Relaxed structures: PdCoOSe

In PdCoOSe, every Pd atom was replaced by Cu or Pt. Each began in the structure of PdCoOSe, and the atoms and the lattice relaxed within its symmetry.

CuCoOSe (R3m), held on the lattice of PdCoOSe, relaxed in PBE (GPAW):
{"group": "R3m", "cell": {"a": 3.174, "c": 19.996}, "sites": [["Co", "3a", 0, 0, 0.5091], ["Cu", "3a", 0, 0, 0.9884], ["O", "3a", 0, 0, 0.894], ["Se", "3a", 0, 0, 0.1085]]}
